Relaxed structures from a DFT study of interstitial Cl in BAs (F-43m)

They can include metastable forms and reference structures, such as a clean host or a free molecule. Learned potentials proposed many of the starting structures, and made any amorphous part.

A periodic cell (As27B27Cl, charge -1), relaxed in r2SCAN:
55
Lattice="-7.1767 0 7.1767 0 7.1767 7.1767 -7.1767 7.1767 0" pbc="T T T"
B -4.77 4.777 0.021
B -4.75 2.388 2.414
B -7.159 4.792 2.413
B -2.358 4.764 2.407
B -4.782 7.186 2.408
B -9.41 7.312 2.372
As -3.551 3.571 3.615
As -5.974 5.989 3.613
As -8.322 8.398 3.745
As -6.575 10.147 3.973
B -9.521 4.825 4.804
B -4.76 4.783 4.789
B -11.89 7.209 4.814
B -2.375 7.168 4.804
B -7.17 7.126 4.874
B -4.852 9.444 4.902
B -9.589 9.552 4.878
B -7.278 11.869 4.912
As -5.966 3.581 5.954
As -8.373 5.967 5.991
As -3.568 5.976 6.006
As -10.754 8.361 5.997
As -5.965 8.268 6.119
As -8.451 10.756 6.127
B -7.211 4.828 7.09
B -11.893 9.523 7.101
B -9.528 2.42 7.178
B -14.305 7.201 7.183
B -9.562 7.162 7.207
B -4.726 7.141 7.26
B -7.181 9.536 7.261
B -9.581 11.995 7.265
As -8.305 3.634 8.342
As -6.015 5.959 8.28
As -13.087 8.421 8.344
As -10.758 10.717 8.3
As -10.755 5.967 8.397
As -8.378 8.339 8.441
As -3.528 8.399 8.385
As -5.963 10.758 8.398
As -8.322 13.196 8.386
B -5.296 4.254 9.055
B -6.51 3.038 9.178
B -7.141 7.113 9.602
B -9.603 9.575 9.604
As -8.351 5.928 10.805
As -5.939 8.344 10.768
As -10.792 8.369 10.803
As -8.374 10.776 10.767
Cl -12.106 11.866 10.75
As -10.44 13.46 10.844
B -7.16 9.557 11.942
As -10.767 10.771 13.144
As -8.35 8.374 13.157
As -13.133 13.14 13.155

A periodic cell (As27B27Cl, charge +1), relaxed in r2SCAN:
55
Lattice="-7.1767 0 7.1767 0 7.1767 7.1767 -7.1767 7.1767 0" pbc="T T T"
Cl -6.948 7.428 1.211
B -4.773 2.403 2.386
As -5.957 6.03 3.549
As -3.576 3.6 3.562
As -8.324 8.398 3.553
B -2.367 2.385 4.735
B -4.793 4.809 4.733
B -4.795 0.023 4.79
B -7.155 2.381 4.788
B -9.548 4.805 4.801
B -0.006 4.8 4.794
B -7.149 7.204 4.77
B -2.379 7.168 4.79
As -5.979 3.628 5.938
As -3.619 5.983 5.945
As -10.724 8.374 5.938
As -8.37 10.736 5.948
As -8.344 6.008 5.964
As -5.962 8.391 5.975
B -0.33 6.846 6.866
B -4.71 2.464 7.042
B -2.509 4.67 7.08
B -9.53 2.391 7.205
B -11.96 4.819 7.204
B -7.152 4.812 7.167
B -9.541 7.199 7.166
B -4.775 7.189 7.174
B -7.165 9.577 7.174
As -8.61 12.918 8.348
As -8.32 3.616 8.37
As -10.736 6.028 8.369
As -5.967 6 8.369
As -8.355 8.385 8.368
As -3.579 8.378 8.366
As -10.758 10.773 8.41
As -5.975 10.773 8.366
As -12.64 8.886 8.665
B -9.551 4.8 9.561
B -4.776 4.836 9.599
B -7.165 7.189 9.57
B -2.406 7.171 9.561
B -9.518 9.578 9.597
B -7.184 11.947 9.556
B -7.092 2.575 9.669
B -11.782 7.256 9.666
As -8.361 5.991 10.757
As -5.97 8.384 10.754
As -8.348 10.774 10.785
As -10.756 13.183 10.788
As -10.66 8.406 10.855
As -13.122 10.871 10.858
B -11.922 9.606 12.007
As -8.413 8.373 13.104
As -13.151 13.122 13.109
As -10.73 10.796 13.197

A periodic cell (As27B27Cl, atomic moments summing to 0.6 μB), relaxed in r2SCAN:
55
Lattice="-7.1767 0 7.1767 0 7.1767 7.1767 -7.1767 7.1767 0" pbc="T T T"
B -4.775 4.772 0.021
B -4.756 2.388 2.423
B -7.158 4.788 2.422
B -2.361 4.764 2.403
B -4.782 7.184 2.402
B -9.386 7.336 2.399
As -3.555 3.577 3.614
As -5.97 5.989 3.611
As -8.296 8.429 3.824
As -6.561 10.16 3.937
B -9.515 4.798 4.824
B -4.761 4.785 4.79
B -11.919 7.213 4.829
B -2.379 7.166 4.799
B -7.15 7.121 4.89
B -4.858 9.443 4.886
B -9.599 9.573 4.895
B -7.277 11.863 4.891
As -5.97 3.579 5.941
As -8.372 5.965 5.998
As -3.569 5.977 6.004
As -10.759 8.356 6.003
As -5.96 8.272 6.128
As -8.448 10.761 6.133
B -7.207 4.816 7.08
B -11.908 9.524 7.087
B -9.532 2.406 7.178
B -14.319 7.192 7.179
B -9.564 7.16 7.21
B -4.715 7.141 7.264
B -7.182 9.537 7.263
B -9.582 12.006 7.266
As -8.314 3.636 8.333
As -6.026 5.966 8.263
As -13.09 8.408 8.335
As -10.754 10.703 8.272
As -10.759 5.964 8.395
As -8.382 8.339 8.438
As -3.529 8.401 8.404
As -5.964 10.758 8.403
As -8.321 13.193 8.403
B -5.295 4.253 9.007
B -6.509 3.037 9.15
B -7.147 7.111 9.597
B -9.608 9.574 9.597
Cl -12.04 11.906 10.689
As -8.356 5.929 10.799
As -5.95 8.343 10.764
As -10.791 8.364 10.796
As -8.377 10.768 10.764
As -10.419 13.479 10.936
B -7.167 9.552 11.943
As -8.356 8.369 13.152
As -10.781 10.755 13.152
As -13.146 13.12 13.157

A periodic cell (As27B27Cl, charge +1), relaxed in r2SCAN:
55
Lattice="-7.1767 0 7.1767 0 7.1767 7.1767 -7.1767 7.1767 0" pbc="T T T"
B -7.176 7.173 0.012
B -0.023 2.423 2.405
B -4.776 7.173 2.418
Cl -2.393 4.327 3.571
As -5.988 5.966 3.583
As -8.403 8.367 3.586
As -4.069 3.111 3.885
B -7.196 2.399 4.804
B -4.907 4.734 4.841
B -9.559 4.791 4.784
B -11.943 7.142 4.822
B -7.178 7.185 4.777
B -9.621 9.383 4.924
As -3.567 5.933 5.912
As -6.034 3.577 6.042
As -8.361 5.986 5.972
As -5.968 8.375 5.955
As -8.378 10.75 5.982
As -10.773 8.266 6.096
B -4.73 7.167 7.11
B -7.165 9.581 7.149
B -9.558 2.421 7.163
B -11.926 4.771 7.192
B -7.134 4.817 7.15
B -2.392 4.774 7.167
B -9.54 7.153 7.213
B -11.974 9.549 7.218
As -8.288 3.62 8.268
As -5.911 6 8.324
As -8.349 8.405 8.349
As -3.551 8.354 8.327
As -5.989 10.775 8.347
As -10.757 6.012 8.364
As -13.177 8.367 8.403
As -10.76 10.762 8.367
As -8.376 13.148 8.36
B -9.206 5.131 9.262
B -4.821 9.506 9.447
B -7.028 7.298 9.476
B -4.771 4.791 9.561
B -9.557 9.575 9.565
B -7.18 11.957 9.565
B -9.569 14.341 9.564
As -8.12 6.231 10.733
As -10.754 8.383 10.756
As -5.958 8.377 10.799
As -13.145 10.778 10.752
As -8.372 10.766 10.761
As -10.761 13.153 10.762
B -9.537 7.195 11.926
B -11.954 9.577 11.953
B -14.308 11.981 11.962
As -10.755 10.771 13.143
As -8.372 8.372 13.162
As -13.138 13.146 13.185

A periodic cell (As64B64Cl, charge -1), relaxed in r2SCAN:
129
Lattice="-9.5689 0 9.5689 0 9.5689 9.5689 -9.5689 9.5689 0" pbc="T T T"
B -4.794 4.796 0.002
B -7.186 7.169 0.018
B -9.559 9.561 0.004
B -4.752 2.42 2.411
B -7.173 4.784 2.417
B -9.571 7.182 2.417
B -4.782 7.174 2.404
B -11.936 9.602 2.412
B -7.18 9.573 2.404
As -3.542 3.612 3.614
As -5.972 5.98 3.608
As -8.374 8.383 3.608
As -10.742 10.811 3.613
B -4.664 0.122 4.761
B -7.162 2.388 4.798
B -9.57 4.784 4.8
B -4.767 4.789 4.801
B -11.966 7.192 4.798
B -7.174 7.181 4.798
B -2.372 7.159 4.789
B -9.566 9.588 4.802
B -4.785 9.57 4.793
B -11.895 12.028 4.822
B -7.196 11.983 4.789
As -5.965 3.588 5.992
As -8.371 5.983 5.991
As -3.566 5.964 6.006
As -10.766 8.389 5.992
As -5.977 8.377 5.995
As -13.08 10.844 5.986
As -8.389 10.787 6.007
As -10.766 13.155 6.139
As -8.961 14.963 6.312
B -7.17 4.783 7.178
B -14.303 7.222 7.23
B -9.571 7.185 7.178
B -4.771 7.177 7.183
B -16.697 9.623 7.235
B -11.954 9.58 7.202
B -7.177 9.582 7.183
B -2.382 9.556 7.189
B -14.344 11.971 7.202
B -4.798 11.972 7.189
B -9.599 11.911 7.271
B -7.283 14.214 7.284
B -12.012 14.324 7.271
B -9.713 16.64 7.289
As -8.367 3.576 8.363
As -10.777 5.986 8.363
As -5.969 5.979 8.372
As -13.137 8.379 8.412
As -8.374 8.383 8.373
As -3.584 8.371 8.397
As -10.77 10.742 8.42
As -15.543 10.788 8.415
As -5.983 10.77 8.396
As -13.181 13.153 8.42
As -8.393 13.053 8.513
As -10.871 15.53 8.515
B -9.57 4.784 9.533
B -7.167 7.187 9.547
B -11.955 2.4 9.565
B -11.964 7.183 9.568
B -14.353 9.57 9.598
B -9.568 9.572 9.583
B -4.774 9.58 9.575
B -16.74 11.961 9.571
B -11.972 11.951 9.608
B -9.595 14.329 9.646
B -14.351 14.356 9.584
B -7.163 11.919 9.654
B -12.005 16.761 9.656
As -8.372 5.982 10.708
As -10.801 8.399 10.708
As -15.524 13.124 10.711
As -10.754 3.599 10.754
As -13.147 5.986 10.773
As -15.556 8.367 10.78
As -5.971 8.381 10.759
As -8.367 10.746 10.807
As -17.938 10.775 10.774
As -13.164 10.759 10.804
As -3.574 10.78 10.774
As -10.786 13.136 10.828
As -5.965 13.164 10.792
As -8.377 15.545 10.796
As -13.177 15.556 10.809
As -10.76 17.957 10.794
B -7.111 4.722 11.817
B -9.635 7.243 11.812
B -9.555 2.433 11.969
B -11.923 4.8 11.968
B -4.783 7.201 11.968
B -11.961 9.56 11.976
B -7.153 9.572 11.965
B -9.57 11.941 12.005
B -14.364 11.963 11.976
B -11.982 14.353 12.005
As -8.434 8.378 13.006
As -15.542 15.488 13.014
As -10.707 6.053 13.096
As -17.872 13.216 13.098
As -13.152 8.36 13.174
As -10.762 10.736 13.195
As -15.563 10.771 13.174
As -5.954 10.785 13.158
As -13.185 13.158 13.195
As -8.367 13.151 13.181
As -10.771 15.555 13.18
As -13.138 17.968 13.16
B -7.689 6.666 13.765
B -8.905 5.45 13.9
B -9.54 9.511 14.364
B -11.969 11.953 14.373
B -14.409 14.38 14.366
Cl -16.891 16.637 15.486
As -10.757 8.326 15.576
As -8.344 10.734 15.552
As -13.163 10.759 15.571
As -15.596 13.166 15.575
As -10.769 13.153 15.56
As -13.186 15.576 15.552
As -15.207 18.283 15.754
B -9.559 11.943 16.734
B -11.978 14.363 16.735
As -10.756 10.76 17.945
As -13.163 13.167 17.944
As -15.584 15.545 17.935
As -17.947 17.911 17.939

A periodic cell (As64B64Cl, charge +1), relaxed in r2SCAN:
129
Lattice="-9.5689 0 9.5689 0 9.5689 9.5689 -9.5689 9.5689 0" pbc="T T T"
B -2.363 2.367 0.025
B -4.775 4.791 0.02
B -7.198 7.201 0.024
Cl -9.33 9.858 1.179
B -4.781 2.39 2.392
B -7.178 4.787 2.391
As -3.582 3.584 3.582
As -5.984 5.987 3.581
As -8.366 8.407 3.575
As -10.735 10.776 3.586
B -7.174 2.393 4.779
B -2.383 2.389 4.774
B -9.568 4.783 4.789
B -4.789 4.781 4.77
B -11.954 7.182 4.796
B -7.184 7.189 4.766
B -2.404 7.164 4.774
B -14.355 9.569 4.789
B -9.554 9.583 4.794
B -4.736 9.563 4.841
B -9.574 14.405 4.845
As -5.981 3.588 5.972
As -8.376 5.99 5.969
As -3.601 5.968 5.97
As -10.756 8.38 5.983
As -5.99 8.375 5.973
As -13.148 10.76 5.971
As -8.359 10.777 5.995
As -10.76 13.149 5.977
B -0.025 7.133 7.135
B -2.441 9.54 7.131
B -4.78 2.386 7.159
B -11.946 4.788 7.197
B -7.185 4.787 7.159
B -2.41 4.752 7.152
B -14.347 7.19 7.197
B -9.559 7.186 7.178
B -4.82 7.158 7.15
B -11.95 9.579 7.178
B -7.172 9.571 7.183
B -9.566 11.965 7.184
B -4.761 11.965 7.21
B -7.171 14.375 7.21
As -3.641 8.344 8.339
As -10.791 15.498 8.339
As -8.377 3.603 8.367
As -10.752 5.993 8.38
As -5.996 5.973 8.366
As -13.142 8.384 8.379
As -8.368 8.379 8.38
As -15.531 10.761 8.366
As -10.757 10.768 8.381
As -5.978 10.767 8.38
As -13.163 13.143 8.367
As -8.369 13.158 8.38
B -0.346 9.221 9.233
B -7.07 2.497 9.503
B -4.787 4.782 9.545
B -2.549 7.019 9.482
B -9.552 4.802 9.576
B -11.95 7.186 9.578
B -7.173 7.179 9.571
B -14.333 9.585 9.575
B -9.564 9.572 9.578
B -4.792 9.558 9.564
B -11.958 11.965 9.57
B -7.174 11.962 9.576
B -9.579 14.345 9.564
As -11.02 17.687 10.703
As -10.718 3.597 10.779
As -13.146 5.99 10.774
As -8.36 5.994 10.779
As -15.538 8.415 10.775
As -10.758 8.379 10.777
As -5.981 8.372 10.77
As -3.594 10.75 10.763
As -13.142 10.777 10.778
As -8.369 10.768 10.773
As -15.479 13.228 10.8
As -10.764 13.156 10.77
As -5.979 13.158 10.769
As -13.217 15.488 10.769
As -8.385 15.542 10.761
As -17.423 11.281 11.133
B -2.414 9.539 11.942
B -9.599 16.725 11.936
B -11.948 4.783 11.966
B -14.353 7.188 11.965
B -9.564 7.181 11.971
B -11.955 9.573 11.972
B -7.175 9.569 11.965
B -14.303 11.984 12
B -9.567 11.963 11.966
B -16.722 14.404 12.001
B -11.959 14.352 11.965
B -14.355 16.746 11.965
B -16.558 9.646 12.1
B -19.057 12.152 12.111
As -10.759 5.984 13.165
As -13.153 8.377 13.165
As -8.369 8.377 13.165
As -10.76 10.769 13.165
As -5.977 10.763 13.158
As -13.124 13.176 13.191
As -8.373 13.159 13.158
As -10.766 15.545 13.168
As -15.53 15.581 13.193
As -13.161 17.937 13.17
As -15.425 10.806 13.288
As -17.898 13.285 13.293
B -9.572 9.566 14.355
B -16.707 11.999 14.42
B -11.946 11.958 14.376
B -14.336 14.368 14.38
B -16.749 16.76 14.376
As -10.779 8.357 15.528
As -8.372 10.764 15.54
As -13.153 10.766 15.566
As -15.517 13.187 15.607
As -10.755 13.16 15.565
As -17.94 15.554 15.569
As -13.144 15.56 15.575
As -15.545 17.95 15.565
B -7.193 9.576 16.747
B -9.562 11.942 16.747
As -10.846 10.74 17.854
As -17.961 17.863 17.86
As -13.132 13.161 17.974
As -15.542 15.57 17.972

A periodic cell (As64B64Cl, atomic moments summing to 0.6 μB), relaxed in r2SCAN:
129
Lattice="-9.5689 0 9.5689 0 9.5689 9.5689 -9.5689 9.5689 0" pbc="T T T"
B -4.743 2.417 2.418
B -7.171 4.783 2.421
B -9.571 7.184 2.42
B -4.783 7.175 2.401
B -11.939 9.612 2.417
B -7.18 9.573 2.401
As -3.535 3.627 3.61
As -5.971 5.982 3.609
As -8.372 8.383 3.608
As -10.728 10.818 3.61
B -4.673 0.112 4.755
B -7.162 2.388 4.798
B -9.568 4.785 4.797
B -4.764 4.791 4.802
B -11.965 7.192 4.797
B -7.171 7.183 4.797
B -9.563 9.591 4.802
B -4.783 9.571 4.79
B -11.856 12.067 4.814
As -5.966 3.59 5.988
As -8.369 5.984 5.987
As -3.566 5.972 6.004
As -10.764 8.388 5.988
As -5.974 8.379 5.991
As -8.381 10.788 6.003
As -13.066 10.858 6.002
As -10.75 13.173 6.225
As -8.979 14.946 6.271
B -7.169 4.785 7.174
B -14.299 7.2 7.242
B -9.569 7.185 7.174
B -4.77 7.182 7.182
B -16.723 9.626 7.246
B -11.948 9.577 7.202
B -7.172 9.585 7.181
B -2.382 9.557 7.183
B -14.346 11.976 7.202
B -4.796 11.972 7.183
B -9.572 11.901 7.295
B -7.287 14.215 7.264
B -12.022 14.35 7.295
B -9.71 16.636 7.267
As -8.368 3.577 8.354
As -10.777 5.987 8.354
As -5.969 5.981 8.367
As -13.133 8.379 8.418
As -8.371 8.385 8.366
As -3.583 8.377 8.393
As -10.771 10.738 8.427
As -15.544 10.792 8.418
As -5.978 10.773 8.392
As -13.185 13.152 8.428
As -8.379 13.057 8.523
As -10.869 15.544 8.524
B -9.571 4.784 9.523
B -7.164 7.19 9.54
B -11.955 2.401 9.561
B -7.175 2.393 9.563
B -11.963 7.18 9.562
B -14.353 9.571 9.601
B -9.562 9.572 9.578
B -4.772 9.584 9.574
B -11.971 11.953 9.611
B -9.592 14.332 9.646
B -14.353 14.359 9.58
B -4.797 14.359 9.568
B -7.19 16.734 9.591
B -9.567 19.129 9.571
B -7.15 11.921 9.657
B -12.005 16.773 9.659
As -10.753 3.601 10.746
As -8.371 5.98 10.692
As -10.805 8.404 10.697
As -15.52 13.117 10.699
As -13.154 5.989 10.764
As -15.556 8.367 10.779
As -5.97 8.384 10.753
As -8.365 10.75 10.802
As -17.934 10.771 10.765
As -13.162 10.758 10.805
As -3.572 10.783 10.772
As -10.783 13.138 10.828
As -5.959 13.163 10.801
As -8.377 15.545 10.802
As -13.175 15.557 10.802
As -10.762 17.963 10.801
B -7.11 4.717 11.794
B -9.636 7.244 11.789
B -9.552 2.431 11.954
B -11.923 4.804 11.953
B -4.781 7.203 11.957
B -11.959 9.56 11.973
B -7.151 9.574 11.957
B -9.567 11.941 12.002
B -14.362 11.963 11.972
B -11.981 14.357 12.001
As -8.445 8.383 12.983
As -15.54 15.48 12.987
As -10.71 6.062 13.075
As -17.862 13.211 13.077
As -13.154 8.362 13.169
As -10.762 10.738 13.191
As -15.56 10.77 13.169
As -5.959 10.785 13.158
As -13.182 13.16 13.188
As -8.367 13.151 13.179
As -10.771 15.555 13.18
As -13.137 17.963 13.157
B -7.689 6.666 13.717
B -8.904 5.449 13.867
B -11.94 7.16 14.349
B -16.761 11.985 14.349
B -9.541 9.51 14.357
B -11.969 11.954 14.368
B -14.411 14.381 14.355
Cl -16.838 16.673 15.424
As -8.35 10.737 15.546
As -13.185 15.572 15.545
As -10.759 8.328 15.566
As -13.161 10.761 15.564
As -15.592 13.165 15.565
As -10.769 13.154 15.552
As -15.193 18.3 15.806
B -9.563 11.944 16.731
B -11.979 14.361 16.73
As -10.759 10.76 17.94
As -13.163 13.167 17.939
As -15.599 15.537 17.939
As -17.958 17.895 17.943

A periodic cell (As64B64Cl, charge +1), relaxed in r2SCAN:
129
Lattice="-9.5689 0 9.5689 0 9.5689 9.5689 -9.5689 9.5689 0" pbc="T T T"
B -4.764 4.776 0.013
B -7.181 7.165 0.02
B -9.579 9.568 0.017
B -0.029 2.431 2.4
B -9.575 7.173 2.402
B -4.775 7.165 2.421
B -7.188 9.57 2.411
Cl -2.414 4.249 3.524
As -5.998 5.955 3.598
As -8.384 8.373 3.599
As -10.807 10.765 3.605
As -4.107 3.113 3.961
B -9.572 4.783 4.793
B -11.961 7.173 4.797
B -7.18 7.175 4.789
B -9.581 9.578 4.791
B -4.941 4.734 4.891
B -12.039 11.759 4.968
As -3.579 5.938 5.948
As -8.373 5.979 5.987
As -10.767 8.373 5.99
As -5.972 8.369 5.972
As -8.372 10.771 5.975
As -10.777 13.141 6.001
As -6.079 3.557 6.089
As -13.199 10.628 6.131
B -4.766 7.162 7.147
B -9.573 2.396 7.191
B -11.954 4.789 7.178
B -7.205 4.794 7.217
B -14.348 7.16 7.205
B -9.557 7.191 7.166
B -16.757 9.554 7.203
B -7.166 9.575 7.165
B -14.385 11.928 7.241
B -9.567 11.958 7.178
B -11.968 14.336 7.184
B -7.169 14.348 7.189
B -9.573 16.739 7.188
B -11.953 9.507 7.252
As -8.355 3.589 8.37
As -10.746 5.997 8.352
As -5.959 5.981 8.362
As -13.154 8.352 8.409
As -8.356 8.385 8.36
As -3.58 8.362 8.359
As -15.573 10.738 8.425
As -10.761 10.767 8.377
As -5.973 10.769 8.366
As -13.163 13.146 8.388
As -8.376 13.157 8.374
As -10.772 15.54 8.377
B -9.492 4.822 9.496
B -7.133 7.199 9.541
B -11.957 2.417 9.562
B -11.934 7.203 9.554
B -14.356 9.548 9.603
B -9.545 9.596 9.551
B -4.768 9.572 9.553
B -16.76 11.96 9.597
B -11.961 11.956 9.578
B -7.173 11.966 9.559
B -9.575 14.347 9.573
B -14.352 14.351 9.575
B -11.963 16.741 9.57
As -10.66 3.636 10.632
As -13.147 6.045 10.724
As -8.312 6.011 10.728
As -10.733 8.419 10.741
As -15.56 8.358 10.794
As -5.955 8.382 10.758
As -17.963 10.768 10.79
As -13.157 10.763 10.775
As -8.361 10.779 10.764
As -3.572 10.758 10.763
As -15.547 13.157 10.773
As -10.768 13.154 10.772
As -5.992 13.159 10.765
As -13.156 15.546 10.769
As -8.385 15.54 10.774
As -10.772 17.934 10.774
B -11.604 5.138 11.63
B -9.41 7.326 11.884
B -7.167 9.57 11.943
B -4.884 11.857 11.909
B -7.166 4.797 11.957
B -11.95 9.575 11.96
B -14.353 11.961 11.969
B -9.569 11.959 11.965
B -7.19 14.341 11.968
B -11.962 14.351 11.968
B -14.35 16.744 11.965
B -11.971 19.126 11.972
As -10.53 6.233 13.095
As -13.149 8.382 13.155
As -8.308 8.428 13.163
As -6.041 10.696 13.19
As -15.551 10.768 13.162
As -10.761 10.765 13.163
As -8.383 13.149 13.169
As -17.938 13.175 13.153
As -13.156 13.156 13.164
As -10.769 15.546 13.166
As -15.544 15.55 13.163
As -13.161 17.929 13.171
B -9.539 4.819 14.345
B -11.935 7.188 14.316
B -14.35 9.572 14.352
B -9.567 9.567 14.356
B -7.217 11.942 14.385
B -16.748 11.969 14.351
B -11.958 11.961 14.358
B -14.351 14.353 14.359
B -16.74 16.742 14.363
B -14.37 19.087 14.394
As -10.762 8.369 15.555
As -8.395 10.745 15.577
As -13.154 10.765 15.55
As -15.549 13.158 15.551
As -10.765 13.155 15.556
As -13.158 15.546 15.559
As -17.93 15.551 15.571
As -15.562 17.91 15.585
B -11.959 9.569 16.745
B -14.35 11.964 16.742
As -10.768 10.762 17.949
As -13.154 13.162 17.936
As -15.549 15.538 17.964
As -17.951 17.93 17.964

A periodic cell (As27B27Cl, charge +1), relaxed in r2SCAN:
55
Lattice="-7.1767 0 7.1767 0 7.1767 7.1767 -7.1767 7.1767 0" pbc="T T T"
B -2.405 2.389 0.03
B -4.799 4.782 0.029
As -6.39 8.006 1.716
B -4.783 2.4 2.414
B -0.068 2.441 2.484
B -4.779 7.118 2.513
As -3.569 3.622 3.556
As -5.997 5.936 3.636
As -8.403 8.359 3.615
B -2.303 2.458 4.709
B -4.741 4.854 4.743
B -7.147 2.402 4.83
B -9.581 4.774 4.815
B -11.94 7.194 4.8
B -7.186 7.169 4.822
B -2.386 7.183 4.818
B -4.795 9.568 4.819
B -7.18 11.971 4.81
As -10.564 8.423 5.833
As -5.93 3.752 5.887
As -8.385 5.974 6.005
As -3.587 5.995 5.992
As -5.988 8.371 6.002
As -8.359 10.773 5.987
B -4.445 2.715 6.86
Cl -12.768 8.562 7.096
B -7.15 4.795 7.199
B -9.565 7.213 7.193
B -4.789 7.178 7.199
B -7.181 9.569 7.199
B -9.623 11.908 7.183
B -7.371 14.166 7.254
As -8.37 3.589 8.367
As -10.796 6.016 8.369
As -5.981 5.991 8.396
As -8.366 8.376 8.395
As -3.601 8.371 8.392
As -10.76 10.756 8.418
As -5.989 10.759 8.393
As -8.502 13.024 8.419
B -9.561 4.823 9.555
B -7.172 7.185 9.601
B -9.575 9.537 9.603
B -7.203 11.915 9.609
B -11.989 11.951 9.59
B -9.611 14.331 9.597
As -8.371 5.993 10.781
As -10.776 8.37 10.807
As -5.972 8.382 10.787
As -8.386 10.73 10.81
As -13.162 10.765 10.799
As -10.789 13.138 10.789
As -8.387 8.365 13.204
As -10.775 10.764 13.184
As -13.172 13.138 13.189

A periodic cell (As64B64Cl, charge +1), relaxed in r2SCAN:
129
Lattice="-9.5689 0 9.5689 0 9.5689 9.5689 -9.5689 9.5689 0" pbc="T T T"
As -8.85 10.402 1.706
B -0.102 2.453 2.484
B -7.228 9.472 2.541
As -3.581 3.601 3.557
As -5.979 5.999 3.557
As -10.835 10.739 3.641
As -8.404 8.27 3.678
B -4.765 4.819 4.734
B -7.165 2.402 4.768
B -2.393 2.418 4.769
B -7.167 7.143 4.805
B -9.588 9.544 4.815
B -7.188 11.96 4.79
As -5.95 3.63 5.914
As -13.102 10.763 5.909
As -8.373 5.99 5.957
As -3.577 5.998 5.956
As -10.782 8.351 5.994
As -5.982 8.374 5.974
As -8.381 10.759 5.983
As -10.754 13.163 5.965
B -4.634 2.475 7.009
B -7.14 0.013 7.139
B -2.369 4.807 7.148
B -7.141 4.862 7.093
B -9.53 2.387 7.202
B -9.568 7.168 7.176
B -4.772 7.192 7.157
B -11.961 9.572 7.167
B -7.179 9.566 7.172
B -9.572 11.963 7.169
B -4.789 11.957 7.177
B -7.183 14.355 7.175
As -15.297 10.834 8.132
As -8.326 3.727 8.264
As -5.965 6.006 8.348
As -13.115 13.184 8.336
As -10.769 5.977 8.37
As -13.159 8.372 8.361
As -8.375 8.371 8.366
As -3.591 8.369 8.367
As -10.764 10.765 8.363
As -5.985 10.761 8.368
As -8.376 13.155 8.368
As -10.763 15.547 8.361
B -6.824 2.729 9.208
B -4.759 4.806 9.536
B -14.341 9.613 9.533
B -9.546 4.796 9.559
B -2.457 7.106 9.552
B -11.962 7.183 9.56
B -7.173 7.181 9.556
B -9.569 9.57 9.56
B -4.79 9.563 9.562
Cl -17.285 10.836 9.582
B -11.955 11.968 9.55
B -7.179 11.96 9.563
B -2.403 11.955 9.573
B -9.575 14.349 9.561
B -7.194 16.745 9.569
B -9.772 18.957 9.641
As -10.773 3.596 10.744
As -15.592 8.416 10.745
As -13.149 10.773 10.75
As -13.169 5.999 10.751
As -8.369 5.99 10.755
As -10.765 8.377 10.756
As -5.984 8.369 10.758
As -8.374 10.764 10.758
As -3.601 10.756 10.763
As -15.486 13.206 10.75
As -10.766 13.152 10.758
As -5.985 13.157 10.757
As -13.178 15.519 10.756
As -8.384 15.539 10.764
As -10.904 17.794 10.799
B -11.96 4.807 11.939
B -7.187 4.777 11.936
B -14.369 7.216 11.933
B -4.801 7.156 11.949
B -14.364 11.94 11.944
B -9.566 7.185 11.951
B -2.442 9.534 11.97
B -11.958 9.576 11.95
B -7.176 9.569 11.952
B -9.569 11.96 11.954
B -4.787 11.963 11.951
B -11.981 14.326 11.957
B -7.179 14.354 11.953
B -9.603 16.685 11.986
As -10.762 5.993 13.143
As -13.161 8.388 13.14
As -5.98 10.765 13.145
As -8.373 13.155 13.149
As -15.559 15.532 13.15
As -8.371 8.376 13.15
As -15.573 10.762 13.166
As -10.762 10.765 13.152
As -13.17 13.134 13.161
As -17.942 13.163 13.163
As -10.791 15.502 13.178
As -13.187 17.912 13.164
B -9.567 4.799 14.344
B -11.957 7.195 14.335
B -7.181 7.169 14.339
B -14.355 9.572 14.349
B -9.561 9.577 14.35
B -4.788 9.566 14.339
B -11.96 11.948 14.358
B -14.364 14.339 14.35
B -9.571 14.329 14.364
B -11.976 16.725 14.359
As -10.761 8.384 15.541
As -8.354 10.773 15.54
As -17.942 15.553 15.546
As -15.545 17.925 15.53
As -13.158 10.761 15.555
As -10.761 13.133 15.567
As -15.558 13.153 15.553
As -13.167 15.53 15.553
B -9.575 7.179 16.735
B -11.961 14.34 16.749
B -14.359 16.738 16.743
B -11.953 9.569 16.751
As -13.164 13.153 17.943
As -15.558 15.551 17.942
As -17.959 17.924 17.943
As -10.766 10.752 17.98
B -14.359 14.357 19.134

A periodic cell (As27B27Cl, atomic moments summing to 0.6 μB), relaxed in r2SCAN:
55
Lattice="-7.1767 0 7.1767 0 7.1767 7.1767 -7.1767 7.1767 0" pbc="T T T"
B -7.176 7.174 0.004
B -7.167 4.781 2.389
B -9.563 7.178 2.392
B -4.772 7.168 2.412
Cl -2.412 4.193 3.485
As -5.972 5.963 3.592
As -8.398 8.38 3.6
As -4.156 3.03 4.054
B -9.557 4.792 4.779
B -11.953 7.15 4.811
B -7.168 7.189 4.772
B -4.87 4.771 4.86
B -9.589 9.398 4.967
As -3.551 5.952 5.913
As -6.02 3.581 6.027
As -8.356 5.989 5.966
As -5.96 8.381 5.959
As -8.364 10.753 5.982
As -10.771 8.262 6.099
B -7.119 4.819 7.135
B -4.712 7.184 7.117
B -9.548 2.421 7.158
B -11.935 4.775 7.184
B -9.543 7.148 7.215
B -11.971 9.551 7.217
B -7.151 9.593 7.157
B -9.556 11.956 7.166
As -8.272 3.629 8.244
As -5.91 6.012 8.316
As -8.341 8.401 8.342
As -3.548 8.38 8.342
As -10.755 6 8.357
As -13.171 8.366 8.397
As -10.755 10.765 8.361
As -5.967 10.769 8.36
As -8.369 13.154 8.367
B -9.207 5.118 9.258
B -7.036 7.292 9.477
B -4.806 9.518 9.484
B -7.196 2.423 9.57
B -4.767 4.797 9.553
B -9.549 9.577 9.556
As -8.153 6.201 10.688
As -10.748 8.384 10.746
As -13.147 10.784 10.744
As -5.962 8.375 10.765
As -8.366 10.766 10.759
As -10.76 13.161 10.759
B -7.148 4.811 11.944
B -9.53 7.186 11.908
B -11.951 9.58 11.943
B -7.188 9.567 11.971
As -8.374 8.371 13.148
As -10.754 10.772 13.14
As -13.144 13.145 13.169
